Relaxed structures: Zr2PdNiCu2In2

In Zr2PdNiCu2In2, one Cu atom in 8 (site 2 of 2) was replaced by Li, Co or Cd. All runs used one cell of 32 atoms, in which the atoms and the lattice relaxed.

Li substituting for Cu (site 2 of 2) in Zr2PdNiCu2In2 (P-4m2), 1 in 8, relaxed in r2SCAN:
{"group": "I-4m2", "cell": {"a": 9.026, "c": 12.957}, "sites": [["Cu", "2b", 0, 0, 0.5], ["Cu", "4f", 0, 0.5, 0.0009], ["Cu", "8h", 0.2489, 0.2511, 0.25], ["In", "8i", 0, 0.2475, 0.627], ["In", "8i", 0, 0.2503, 0.1285], ["Li", "2a", 0, 0, 0], ["Ni", "2c", 0, 0.5, 0.25], ["Ni", "2d", 0, 0.5, 0.75], ["Ni", "4e", 0, 0, 0.247], ["Pd", "8g", 0.2474, 0.2474, 0], ["Zr", "8i", 0, 0.2509, 0.37], ["Zr", "8i", 0, 0.2543, 0.8676]]}

Li substituting for Cu (site 2 of 2) in Zr2PdNiCu2In2 (P-4m2), 1 in 8, relaxed in PBEsol:
{"group": "I-4m2", "cell": {"a": 8.964, "c": 12.869}, "sites": [["Cu", "2b", 0, 0, 0.5], ["Cu", "4f", 0, 0.5, 0.0009], ["Cu", "8h", 0.2488, 0.2512, 0.25], ["In", "8i", 0, 0.2476, 0.6271], ["In", "8i", 0, 0.2502, 0.1285], ["Li", "2a", 0, 0, 0], ["Ni", "2c", 0, 0.5, 0.25], ["Ni", "2d", 0, 0.5, 0.75], ["Ni", "4e", 0, 0, 0.2471], ["Pd", "8g", 0.2476, 0.2476, 0], ["Zr", "8i", 0, 0.2508, 0.3701], ["Zr", "8i", 0, 0.2542, 0.8679]]}

Co substituting for Cu (site 2 of 2) in Zr2PdNiCu2In2 (P-4m2), 1 in 8, spin-polarized, relaxed in r2SCAN:
{"group": "I-4m2", "cell": {"a": 9.035, "c": 12.885}, "sites": [["Co", "2a", 0, 0, 0], ["Cu", "2b", 0, 0, 0.5], ["Cu", "4f", 0, 0.5, 0.5008], ["Cu", "8h", 0.2494, 0.2506, 0.75], ["In", "8i", 0, 0.2494, 0.6278], ["In", "8i", 0, 0.2499, 0.1275], ["Ni", "2c", 0, 0.5, 0.25], ["Ni", "2d", 0, 0.5, 0.75], ["Ni", "4e", 0, 0, 0.248], ["Pd", "8g", 0.2493, 0.2493, 0], ["Zr", "8i", 0, 0.2487, 0.8705], ["Zr", "8i", 0, 0.2503, 0.3696]]}

Co substituting for Cu (site 2 of 2) in Zr2PdNiCu2In2 (P-4m2), 1 in 8, spin-polarized, relaxed in PBEsol:
{"group": "I-4m2", "cell": {"a": 8.975, "c": 12.777}, "sites": [["Co", "2a", 0, 0, 0], ["Cu", "2b", 0, 0, 0.5], ["Cu", "4f", 0, 0.5, 0.5009], ["Cu", "8h", 0.2492, 0.2508, 0.75], ["In", "8i", 0, 0.2501, 0.1276], ["In", "8i", 0, 0.2504, 0.6281], ["Ni", "2c", 0, 0.5, 0.25], ["Ni", "2d", 0, 0.5, 0.75], ["Ni", "4e", 0, 0, 0.2483], ["Pd", "8g", 0.2494, 0.2494, 0], ["Zr", "8i", 0, 0.2463, 0.8718], ["Zr", "8i", 0, 0.2498, 0.3699]]}

Cd substituting for Cu (site 2 of 2) in Zr2PdNiCu2In2 (P-4m2), 1 in 8, relaxed in r2SCAN:
{"group": "I-4m2", "cell": {"a": 9.06, "c": 13.027}, "sites": [["Cd", "2a", 0, 0, 0], ["Cu", "2b", 0, 0, 0.5], ["Cu", "4f", 0, 0.5, 0.002], ["Cu", "8h", 0.2477, 0.2523, 0.25], ["In", "8i", 0, 0.248, 0.6262], ["In", "8i", 0, 0.2567, 0.1319], ["Ni", "2c", 0, 0.5, 0.25], ["Ni", "2d", 0, 0.5, 0.75], ["Ni", "4e", 0, 0, 0.2495], ["Pd", "8g", 0.2473, 0.2473, 0], ["Zr", "8i", 0, 0.2483, 0.3711], ["Zr", "8i", 0, 0.2592, 0.8648]]}

Cd substituting for Cu (site 2 of 2) in Zr2PdNiCu2In2 (P-4m2), 1 in 8, relaxed in PBEsol:
{"group": "I-4m2", "cell": {"a": 8.996, "c": 12.942}, "sites": [["Cd", "2a", 0, 0, 0], ["Cu", "2b", 0, 0, 0.5], ["Cu", "4f", 0, 0.5, 0.0018], ["Cu", "8h", 0.2479, 0.2521, 0.25], ["In", "8i", 0, 0.2481, 0.6264], ["In", "8i", 0, 0.2567, 0.1319], ["Ni", "2c", 0, 0.5, 0.25], ["Ni", "2d", 0, 0.5, 0.75], ["Ni", "4e", 0, 0, 0.2494], ["Pd", "8g", 0.2474, 0.2474, 0], ["Zr", "8i", 0, 0.2484, 0.3712], ["Zr", "8i", 0, 0.2589, 0.8651]]}

Cd substituting for Cu (site 2 of 2) in Zr2PdNiCu2In2 (P-4m2), 1 in 8, relaxed in HSE06:
{"group": "I-4m2", "cell": {"a": 9.072, "c": 13.031}, "sites": [["Cd", "2a", 0, 0, 0], ["Cu", "2b", 0, 0, 0.5], ["Cu", "4f", 0, 0.5, 0.0018], ["Cu", "8h", 0.2481, 0.2519, 0.25], ["In", "8i", 0, 0.2482, 0.6269], ["In", "8i", 0, 0.2566, 0.1321], ["Ni", "2c", 0, 0.5, 0.25], ["Ni", "2d", 0, 0.5, 0.75], ["Ni", "4e", 0, 0, 0.2496], ["Pd", "8g", 0.2477, 0.2477, 0], ["Zr", "8i", 0, 0.2484, 0.3713], ["Zr", "8i", 0, 0.2587, 0.8655]]}

Cd substituting for Cu (site 2 of 2) in Zr2PdNiCu2In2 (P-4m2), 1 in 8, relaxed in HISS:
{"group": "I-4m2", "cell": {"a": 9.049, "c": 13.001}, "sites": [["Cd", "2a", 0, 0, 0], ["Cu", "2b", 0, 0, 0.5], ["Cu", "4f", 0, 0.5, 0.0018], ["Cu", "8h", 0.248, 0.252, 0.25], ["In", "8i", 0, 0.2482, 0.627], ["In", "8i", 0, 0.2564, 0.1322], ["Ni", "2c", 0, 0.5, 0.25], ["Ni", "2d", 0, 0.5, 0.75], ["Ni", "4e", 0, 0, 0.2494], ["Pd", "8g", 0.2476, 0.2476, 0], ["Zr", "8i", 0, 0.2484, 0.3711], ["Zr", "8i", 0, 0.2587, 0.8653]]}
